Monoclinic TaNb3C2N2 from first principles

The starting structure is that of NbN (P6_3mc), with 1/2 of the N replaced by C and 1/4 of the Nb replaced by Ta in one ordered arrangement.

Method
The geometry is from LDA (VASP, 520 eV cutoff) under symmetry constraints. Values from the machine-learned potential PET-OMat-S follow a separate relaxation.

Computing times, on virtual CPUs of a shared server
Method | k-points | One run
LDA (VASP) | 10×7×10 | 3.3 min on 6 CPUs
PET-OMat-S | n/a | under 1 s on 1 CPU
One run is the wall time to compute the 8-atom cell from scratch, at fixed geometry with those k-points, plus any analysis of its bands, orbitals and charges, which differs between methods.

The density of states is a broadened average over interpolated bands, and can be 20% or more from the value at the Fermi level itself. The formation energy's elemental references include diamond-cubic C. The k-mesh alone can make changes of about 3% in the density of states, so its trend here is hardly resolved.

Properties
Property | LDA | PET-OMat-S
Formation energy (eV/atom) | −0.911 | −0.712
Volume per atom (Å³) | 12.38 | 13.05
Bulk modulus (GPa) | n/a | 233
Density of states at E_F (states/eV per atom) | 0.43 | n/a

It has no band gap in LDA, and the states at the Fermi level are mainly Nb d.

Stability
At 0 K, PET-OMat-S finds no imaginary vibration in a supercell of 64 atoms.

Structure
data_TaNb3C2N2
_symmetry_space_group_name_H-M 'Cm'
_symmetry_Int_Tables_number 8
_cell_length_a 10.737
_cell_length_b 3.607
_cell_length_c 6.305
_cell_angle_alpha 90
_cell_angle_beta 125.81
_cell_angle_gamma 90
loop_
_atom_site_label
_atom_site_fract_x
_atom_site_fract_y
_atom_site_fract_z
C1 0.7787 0 0.115
C2 0.528 0 0.1892
N1 0.278 0 0.6106
N2 0.0307 0 0.7009
Nb1 0.5314 0 0.8599
Nb2 0.0262 0 0.3658
Nb3 0.7757 0 0.4465
Ta1 0.2813 0 0.942